Relaxed structures: Co6PtNi2Al3

In Co6PtNi2Al3, one Ni atom in 4 was replaced by Fe or Pd. All runs used one cell of 24 atoms, in which the atoms and the lattice relaxed.

Co6PtNi2Al3 (P-1), spin-polarized, relaxed in PBEsol:
{"group": "P-1", "cell": {"a": 4.392, "b": 5.055, "c": 6.676, "alpha": 67.78, "beta": 89.51, "gamma": 89.99}, "sites": [["Al", "1a", 0, 0, 0], ["Al", "2i", 0.3453, 0.6664, 0.6672], ["Co", "2i", 0.1669, 0.5867, 0.3415], ["Co", "2i", 0.1669, 0.0718, 0.3415], ["Co", "2i", 0.5, 0.236, 0.9999], ["Ni", "2i", 0.3327, 0.1673, 0.6654], ["Pt", "1c", 0, 0.5, 0]]}

Fe substituting for Ni in Co6PtNi2Al3 (P-1), 1 in 4, spin-polarized, relaxed in PBEsol:
24
Lattice="6.1852 2.5514 -0.0485 0.0506 -5.1056 -4.3526 0.0483 5.1056 -4.3525" pbc="T T T"
Al 6.233 2.548 -8.73
Co 2.19 1.226 -8.02
Al 4.202 -0.009 -7.253
Ni 4.182 2.541 -7.296
Co 6.242 1.35 -6.564
Co 6.253 3.741 -6.567
Al 2.108 2.494 -5.87
Ni 2.137 -0.001 -5.814
Co 4.138 -1.301 -5.115
Co 4.144 1.305 -5.121
Co 4.116 3.777 -5.144
Pt 6.216 5.094 -4.389
Pt 0.072 -2.543 -4.34
Al 0.062 0.003 -4.331
Co 2.135 3.867 -3.67
Co 2.18 -1.238 -3.618
Co 2.175 1.249 -3.622
Al 4.211 0.007 -2.906
Ni 4.159 2.563 -2.944
Co 0.051 -1.204 -2.151
Co 0.037 1.217 -2.149
Fe 2.083 0 -1.471
Al 2.074 2.611 -1.524
Co 4.059 1.318 -0.788

Fe substituting for Ni in Co6PtNi2Al3 (P-1), 1 in 4, spin-polarized, relaxed in r2SCAN (doubtful):
24
Lattice="6.2865 2.5183 0.2463 -0.1777 -4.9909 -4.5588 -0.149 5.0124 -4.5838" pbc="T T T"
Co 1.811 1.255 -8.298
Al 3.87 0.015 -7.438
Ni 3.882 2.543 -7.43
Co -0.223 1.185 -6.861
Co 6.006 1.356 -6.602
Al 1.899 -2.374 -6.082
Ni 1.869 0.026 -5.995
Al 1.911 2.431 -6.03
Co 3.935 -1.216 -5.166
Co 3.98 1.258 -5.181
Co 3.97 3.731 -5.197
Pt -0.113 -2.496 -4.593
Al -0.156 0.014 -4.546
Al 5.974 -2.47 -4.286
Pt 6.128 5.042 -4.342
Co 1.976 3.817 -3.754
Co 2.033 -1.214 -3.686
Co 2.032 1.232 -3.694
Al 4.169 0.01 -2.857
Ni 4.081 2.488 -2.889
Co -0.032 -1.191 -2.278
Co -0.071 1.219 -2.291
Fe 2.032 0.018 -1.431
Co 4.074 1.286 -0.623

Pd substituting for Ni in Co6PtNi2Al3 (P-1), 1 in 4, spin-polarized, relaxed in PBEsol:
24
Lattice="6.2234 2.5383 0.0557 -0.0281 -5.0672 -4.4272 -0.0216 5.07 -4.4304" pbc="T T T"
Al 6.157 2.547 -8.767
Co 2.073 1.274 -8.053
Al 4.087 0.016 -7.325
Ni 4.103 2.546 -7.338
Co -0.037 1.202 -6.627
Co 6.176 1.347 -6.573
Ni 2.052 0.003 -5.892
Al 2.042 2.52 -5.934
Co 4.069 -1.294 -5.148
Co 4.084 1.304 -5.142
Co 4.125 3.721 -5.119
Pt -0.024 -2.54 -4.43
Al 0.012 -0.003 -4.401
Pt -0.019 2.544 -4.421
Co 2.121 -1.269 -3.723
Co 2.126 1.263 -3.728
Co 2.105 3.809 -3.629
Al 4.146 -0.009 -2.887
Ni 4.12 2.53 -2.924
Co 6.146 1.314 -2.157
Co 6.137 3.759 -2.162
Pd 2.067 0.002 -1.456
Al 2.056 2.554 -1.522
Co 4.133 1.357 -0.694

Pd substituting for Ni in Co6PtNi2Al3 (P-1), 1 in 4, spin-polarized, relaxed in r2SCAN (doubtful):
24
Lattice="6.3283 2.4988 0.3515 -0.2469 -4.9641 -4.644 -0.2265 4.9814 -4.6639" pbc="T T T"
Al 5.827 2.517 -8.867
Co 1.71 1.261 -8.364
Al 3.806 0.025 -7.453
Ni 3.791 2.514 -7.54
Co 5.958 1.308 -6.63
Co 5.972 3.716 -6.635
Al 1.869 -2.423 -6.087
Ni 1.767 0.017 -6.105
Al 1.874 2.459 -6.072
Co 3.904 -1.228 -5.216
Co 3.921 1.265 -5.218
Co 3.933 3.707 -5.199
Pt -0.223 -2.495 -4.695
Al -0.194 0.005 -4.603
Pt 6.092 5.008 -4.342
Co 1.955 -1.241 -3.793
Co 1.955 1.255 -3.801
Co 1.946 3.748 -3.721
Ni 4.036 2.493 -2.921
Al 4.085 0.009 -2.813
Co 6.156 1.27 -2.008
Co 6.155 3.732 -2.018
Pd 1.985 0.01 -1.429
Co 4.151 1.302 -0.54
